Relaxed structures: CuBr

In CuBr, a fraction x of the Br atoms was replaced by I. Every composition used one cell of 8 atoms with 4 of these sites, and the atoms and the lattice relaxed.

Cu2IBr (P-4m2), relaxed in PBEsol (VASP):
{"group": "P-4m2", "cell": {"a": 4.103, "c": 5.711}, "sites": [["Br", "1c", 0.5, 0.5, 0.5], ["Cu", "2g", 0, 0.5, 0.2639], ["I", "1a", 0, 0, 0]]}

Cu2IBr (P-4m2), relaxed in PBE (GPAW):
{"group": "P-4m2", "cell": {"a": 4.214, "c": 5.879}, "sites": [["Br", "1c", 0.5, 0.5, 0.5], ["Cu", "2g", 0, 0.5, 0.2629], ["I", "1a", 0, 0, 0]]}
